Relaxed structures: GeCu2O4

In GeCu2O4, one O atom in 16 was replaced by F or S. All runs used one cell of 28 atoms, in which the atoms and the lattice relaxed.

GeCu2O4 (C2/c), spin-polarized, relaxed in r2SCAN:
{"group": "C2/c", "cell": {"a": 7.879, "b": 7.879, "c": 6.276, "beta": 128.87}, "sites": [["Cu", "4a", 0, 0, 0], ["Cu", "4d", 0.25, 0.25, 0.5], ["Ge", "4e", 0, 0.375, 0.75], ["O", "8f", 0.0269, 0.2445, 0.5429], ["O", "8f", 0.234, 0.4945, 0.4569]]}

F substituting for O in GeCu2O4 (C2/c), 1 in 16, spin-polarized, relaxed in r2SCAN:
28
Lattice="-2.783 -2.9036 -4.9101 -2.7911 -2.7419 4.8286 -5.5807 5.6519 0.0902" pbc="T T T"
Cu -5.566 1.365 -3.586
O -6.89 -0.083 -3.525
O -4.243 -0.046 -3.433
Ge -2.791 -0.019 -2.416
F -8.365 1.215 -1.555
O -2.786 -1.494 -1.42
Cu -6.949 -2.865 -1.235
Cu -4.203 -2.737 -1.189
Cu -4.2 2.786 -1.153
Cu -6.947 2.915 -1.121
O -5.512 -4.151 -1.046
O -5.647 -1.409 -1.016
O -5.636 1.496 -0.996
O -5.506 4.253 -0.919
Ge -11.125 0.032 0.039
Ge -5.611 0.024 0
O -4.138 0.042 1.002
O -1.431 0.012 1.047
O -7.057 0.057 1.037
O -9.699 0.026 1.101
Cu -2.801 -1.365 1.209
Cu -2.756 1.419 1.218
Cu -8.403 1.444 1.305
O -4.123 -2.777 1.4
O -7.051 2.835 1.389
Ge -5.576 2.647 2.308
O -5.577 -1.313 3.429
O -5.578 1.348 3.463

F substituting for O in GeCu2O4 (C2/c), 1 in 16, spin-polarized, relaxed in PBEsol (doubtful: it relaxed to a cell whose proportions differ from the given one's by over 8%):
28
Lattice="-2.78 -2.9172 -4.9849 -2.7834 -2.7293 4.8846 -5.5663 5.6495 0.104" pbc="T T T"
O -6.856 -0.103 -3.581
Cu -5.558 1.349 -3.628
O -4.254 -0.059 -3.461
Ge -2.788 -0.019 -2.448
F -8.349 1.188 -1.6
O -2.781 -1.512 -1.445
Cu -6.924 -2.872 -1.269
Cu -4.182 -2.719 -1.18
Cu -4.202 2.78 -1.167
O -5.483 -4.126 -1.054
Cu -6.941 2.931 -1.098
O -5.634 -1.422 -1.023
O -5.64 1.517 -0.992
O -5.493 4.246 -0.916
Ge -11.094 0.033 0.034
Ge -5.604 0.028 -0.001
O -4.112 0.043 0.993
O -1.44 0.015 1.043
O -7.059 0.05 1.04
O -9.662 0.022 1.105
Cu -2.791 -1.36 1.225
Cu -2.745 1.417 1.224
Cu -8.388 1.44 1.308
O -4.096 -2.772 1.428
O -7.052 2.83 1.407
Ge -5.561 2.636 2.33
O -5.564 -1.286 3.453
O -5.563 1.32 3.491

S substituting for O in GeCu2O4 (C2/c), 1 in 16, spin-polarized, relaxed in r2SCAN:
28
Lattice="-2.7921 -2.8939 -5.1531 -2.7857 -2.749 5.0717 -5.5831 5.6483 0.0747" pbc="T T T"
O -6.871 -0.11 -3.751
Cu -5.575 1.338 -3.797
O -4.268 -0.065 -3.555
O -2.795 -1.434 -1.514
Cu -4.278 -2.685 -1.27
S -8.38 1.369 -1.283
Cu -6.889 2.961 -1.185
O -5.616 -4.096 -0.965
O -5.683 -1.403 -1.013
O -5.547 1.528 -0.928
O -5.483 4.258 -0.94
Ge -5.549 -5.612 -0.04
Ge -5.608 0.024 0.026
O -4.105 -0.003 0.984
O -1.462 -0.018 1.008
O -9.725 -0.022 1.129
O -7.029 -0.013 1.108
Cu -2.798 -1.412 1.21
Cu -2.753 1.391 1.222
Cu -8.406 1.391 1.327
O -7.068 2.794 1.412
O -4.109 -2.802 1.524
Ge -5.572 2.699 2.347
Ge -5.583 -2.755 2.514
O -5.573 1.276 3.375
O -5.575 -1.305 3.528
Cu -4.203 0.048 3.81
Cu -6.952 0.051 3.81

S substituting for O in GeCu2O4 (C2/c), 1 in 16, spin-polarized, relaxed in PBEsol (doubtful: it relaxed to a cell whose proportions differ from the given one's by over 8%):
28
Lattice="-2.788 -2.8892 -5.1805 -2.779 -2.739 5.0941 -5.5847 5.6459 0.0766" pbc="T T T"
O -6.852 -0.105 -3.762
Cu -5.573 1.343 -3.818
O -4.281 -0.062 -3.577
O -2.792 -1.444 -1.53
Cu -4.247 -2.68 -1.279
S -8.379 1.375 -1.238
Cu -6.903 2.958 -1.197
O -5.581 -4.056 -0.989
O -5.668 -1.424 -1.029
O -5.57 1.545 -0.961
O -5.489 4.241 -0.962
Ge -11.113 0.043 0.019
Ge -5.608 0.026 0.01
O -4.092 0.007 0.966
O -1.465 -0.014 0.997
O -9.719 -0.024 1.148
O -7.024 -0.006 1.113
Cu -2.793 -1.399 1.206
Cu -2.75 1.391 1.224
Cu -8.403 1.389 1.347
O -7.083 2.802 1.433
O -4.083 -2.79 1.53
Ge -5.57 2.706 2.361
Ge -5.575 -2.738 2.51
O -5.57 -1.282 3.543
O -5.567 1.302 3.451
Cu -6.95 0.062 3.822
Cu -4.205 0.053 3.834
